Crystal record: La3LuO6 (R-3)

La3LuO6 was modelled from La3ScO6 (R-3) by replacing Sc by Lu.

PBE: plane-wave DFT (VASP), gave the structure
HSE06: hybrid DFT (VASP), at the PBE geometry
SevenNet-0: machine-learned potential, relaxed for itself
SCAN: meta-GGA DFT (VASP), at the PBE geometry

Computing times, on virtual CPUs of a shared server
Method | k-points | One run
PBE (VASP) | 3×3×3 | 5.9 min on 4 CPUs
SCAN (VASP) | 3×3×3 | 19 min on 1 CPU
HSE06 (VASP) | 2×2×2 | 7.3 min on 8 CPUs
SevenNet-0 | n/a | under 1 s on 1 CPU
One run is the wall time to compute the 20-atom cell from scratch, at fixed geometry with those k-points, plus any analysis of its bands, orbitals and charges, which differs between methods.

PBE (VASP): With the Lu_3 pseudopotential, Lu's bonds to O and F come out up to about 1% shorter than in all-electron runs with the same functional, and volumes up to 4% smaller.

{"space_group": "R-3 (No. 148, hexagonal axes)", "abc_angstrom": [10.108, 10.108, 11.713], "angles": [90, 90, 120], "sites": [["O", "18f", 0.2088, 0.1774, 0.0944], ["O", "18f", 0.0271, 0.1834, 0.3808], ["Lu", "3a", 0, 0, 0], ["Lu", "3b", 0, 0, 0.5], ["La", "18f", 0.4005, 0.1062, 0.0413]]}

La has 6 O at 2.38 to 2.53 Å; Lu has 6 O at 2.23 to 2.26 Å.

Property | Method and value
Band gap (eV) | PBE gives 3.91, HSE06 gives 5.44, SCAN gives 4.31
Formation energy (eV/atom) | PBE gives −3.529, SevenNet-0 gives −3.547
Volume per atom (Å³) | PBE gives 17.27, SevenNet-0 gives 17.27
Bulk modulus (GPa) | SevenNet-0 gives 118
Harmonic-mean electron mass (m_e) | PBE gives 0.587, SCAN gives 0.557

In PBE the gap is direct; the valence edge is mainly O p.

At 0 K, SevenNet-0 finds no imaginary vibration at the zone centre.